Crystal record: Y2CSe (R3m)

This crystal was modelled from Y2CS (R3m) by replacing S by Se.

How was it computed?
The geometry is from HSE06 (VASP, 520 eV cutoff) under symmetry constraints. Single-point runs followed with G0W0@PBE (VASP). Values from r2SCAN (VASP) follow a separate relaxation.

Computing times, on virtual CPUs of a shared Intel Xeon server
Method | k-points | One run
HSE06 (VASP) | 3×3×3 | 3.4 min on 2 CPUs
r2SCAN (VASP) | 9×9×9 | 4.5 min on 1 CPU
SCAN (VASP) | 9×9×9 | 5.5 min on 1 CPU
mTASK (VASP) | 9×9×9 | 22 min on 1 CPU
B3PW91 (VASP) | 5×5×5 | 5.8 min on 12 CPUs
G0W0@PBE (VASP) | 4×4×4 | 7.8 min on 4 CPUs
evGW0@PBEsol (VASP) | 4×4×4 | 10 min on 16 CPUs
One run is the wall time to compute the 4-atom cell from scratch, at fixed geometry with those k-points, plus any analysis of its bands, orbitals and charges, which differs between methods. Semilocal runs correct the energies, forces and stresses of HSE06 (VASP) for a coarse k-mesh, and a single run's time leaves them out.

The G0W0@PBE gap is rough, as its basis and k-mesh aren't fully converged. The formation energy's elemental references include diamond-cubic C. The HSE06 k-mesh is coarse, which can put its gap about 0.1 eV off.

What does the calculation predict?
Property | HSE06 | G0W0@PBE | r2SCAN
Band gap (eV) | 1.00 | 0.69 | 0.65
Formation energy (eV/atom) | −1.322 | n/a | −1.392
Volume per atom (Å³) | 20.07 | n/a | 20.30
Harmonic-mean electron mass (m_e) | n/a | n/a | 0.298
Harmonic-mean hole mass (m_e) | n/a | n/a | 0.60

In HSE06 the gap is indirect. The self-consistent evGW0@PBEsol in the program VASP gives a band gap of 0.80 eV. PBEsol in the program VASP disagrees on the band gap, giving 0.21 eV. The hybrid B3PW91 in the program VASP disagrees on the band gap, giving 1.41 eV.

What is known of its stability?
At 0 K, the machine-learned potential PET-OMat-S+D3(BJ) finds no imaginary vibration in a supercell of 32 atoms.

Where are the atoms?
The crystal is trigonal (R3m). Its primitive cell in extended XYZ format, in Å:
4
Lattice="3.721 0 0 -1.8605 -3.2225 0 0 2.1483 -6.6955" pbc="T T T"
C 1.86 1.074 -5.287
Se 1.86 -1.074 -1.978
Y 1.86 -1.074 -6.645
Y 0 0 -3.974

Y has 3 C at 2.52 to 2.54 and 3 Se at 2.93 to 2.95 Å.